Relaxed structures: HfTiSi4

In HfTiSi4, one Ti atom in 6 was replaced by Mg or Nb. All runs used one cell of 36 atoms, in which the atoms and the lattice relaxed.

Mg substituting for Ti in HfTiSi4 (F222), 1 in 6, relaxed in PBE (VASP):
{"group": "C222", "cell": {"a": 8.825, "b": 14.831, "c": 8.488}, "sites": [["Hf", "4k", 0.25, 0.25, 0.2501], ["Hf", "8l", 0.249, 0.0824, 0.7497], ["Mg", "2d", 0, 0, 0.5], ["Si", "4i", 0, 0, 0.1459], ["Si", "4j", 0, 0.5, 0.3448], ["Si", "4k", 0.25, 0.25, 0.5869], ["Si", "4k", 0.25, 0.25, 0.9081], ["Si", "8l", 0.0015, 0.3341, 0.8427], ["Si", "8l", 0.004, 0.173, 0.6616], ["Si", "8l", 0.2404, 0.4153, 0.4049], ["Si", "8l", 0.2489, 0.0832, 0.0909], ["Ti", "2b", 0, 0.5, 0], ["Ti", "4g", 0, 0.1672, 0], ["Ti", "4h", 0, 0.3333, 0.5]]}
